Crystal record: Pd4Hg3 (Immm)

This crystal was derived from Pd4Ag3 (Immm) by replacing Ag by Hg.

The geometry is from r2SCAN (500 eV cutoff) under symmetry constraints. Values from the hybrid HSE06, PBEsol and the machine-learned potential SevenNet-l3i5 follow a separate relaxation.

Computing times, on virtual CPUs of a shared AMD EPYC server
Method | k-points | One run
r2SCAN | 14×14×14 | 2.5 min on 2 CPUs
PBEsol | 14×14×14 | 78 s on 2 CPUs
HSE06 | 11×11×11 | 84 s on 16 CPUs
SevenNet-l3i5 | n/a | under 1 s on 1 CPU
One run is the wall time to compute the 7-atom cell from scratch, at fixed geometry with those k-points, plus any analysis of its bands, orbitals and charges, which differs between methods.

HSE06 tends to make a metal's bands too wide and its moments too large, so a GGA is often nearer to measurement. The density of states is a broadened average over interpolated bands, and can be 20% or more from the value at the Fermi level itself.

Orthorhombic, Immm (No. 71), with a = 3.051 Å, b = 3.706 Å, c = 21.206 Å
Pd 4i (0, 0, 0.2855), 4i (0, 0, 0.4276)
Hg 2a (0, 0, 0), 4i (0, 0, 0.1475)

At 0 K, PBEsol finds no imaginary vibration at the zone centre.

Property | Method and value
Formation energy (eV/atom) | r2SCAN gives −0.212, HSE06 gives −0.353, PBEsol gives −0.225, SevenNet-l3i5 gives −0.162
Volume per atom (Å³) | r2SCAN gives 17.13, HSE06 gives 17.16, PBEsol gives 16.61, SevenNet-l3i5 gives 17.76
Bulk modulus (GPa) | r2SCAN gives 134, PBEsol gives 152, SevenNet-l3i5 gives 120
Density of states within 0.4 eV of E_F (states/eV per atom) | r2SCAN gives 0.34, HSE06 gives 0.26, PBEsol gives 0.37
Shear modulus (GPa) | r2SCAN gives 28, PBEsol gives 35, SevenNet-l3i5 gives 26
Debye temperature from elasticity (K) | r2SCAN gives 185, PBEsol gives 203, SevenNet-l3i5 gives 178

It has no band gap in r2SCAN. It has none in HSE06 either.